Orthorhombic LaYPd2In4 from first principles

The starting structure is a calculated one from the Open Quantum Materials Database.

How was it computed?
We optimised the atoms and lattice with plane-wave r2SCAN in our DFT code, keeping the symmetry. We then ran the hybrid HSE06 (our DFT code) on the result. For comparison we relaxed it with PBEsol (our DFT code) and the machine-learned potential MACE-MPA-0.

Computing times, on virtual CPUs of a shared AMD EPYC server
Method | k-points | One run
r2SCAN (our DFT code) | 5×10×10 | 2.4 min on 1 CPU
r2SCAN (VASP) | 5×10×10 | not given
PBEsol (our DFT code) | 5×10×10 | 1.7 min on 1 CPU
v2-sregTM (VASP) | 5×10×10 | not given
r2SCAN+D3(BJ)-ATM (our DFT code) | 5×10×10 | 92 s on 1 CPU
HSE06 (our DFT code) | 5×10×10 | 70 s on 16 CPUs
MACE-MPA-0 | n/a | under 1 s on 1 CPU
One run is the wall time to compute the 8-atom cell from scratch, at fixed geometry with those k-points, plus any analysis of its bands, orbitals and charges, which differs between methods.

HSE06 tends to make a metal's bands too wide and its moments too large, so a GGA is often nearer to measurement. The density of states is a broadened average over interpolated bands, and can be 20% or more from the value at the Fermi level itself.

What does the calculation predict?
Property | r2SCAN | HSE06 | PBEsol | MACE-MPA-0
Formation energy (eV/atom) | −0.767 | n/a | −0.700 | −0.672
Volume per atom (Å³) | 22.94 | n/a | 22.24 | 23.34
Bulk modulus (GPa) | n/a | n/a | 88 | 75
Density of states at E_F (states/eV per atom) | 0.57 | 0.50 | 0.60 | n/a
Shear modulus (GPa) | n/a | n/a | 34 | 28
Debye temperature from elasticity (K) | n/a | n/a | 240 | 217
Highest phonon at Γ (cm⁻¹) | n/a | n/a | 169 | 148

It has no band gap in r2SCAN. It has none in HSE06 either.

What is known of its stability?
At 0 K, PBEsol finds no imaginary vibration at the zone centre.

Where are the atoms?
The crystal is orthorhombic (Amm2). Its primitive cell in JSON:
{"lattice_angstrom": [[7.4839, 0.0, 0.0], [0.0, 2.296, 5.3412], [0.0, -2.296, 5.3412]], "species": ["Y", "Pd", "Pd", "In", "In", "In", "In", "La"], "fractional": [[0.5, 0.1507, 0.1507], [0.0, 0.282, 0.282], [0.5, 0.8677, 0.8677], [0.2049, 0.7118, 0.7118], [0.7951, 0.7118, 0.7118], [0.3044, 0.4345, 0.4345], [0.6956, 0.4345, 0.4345], [0.0, 0.0, 0.0]]}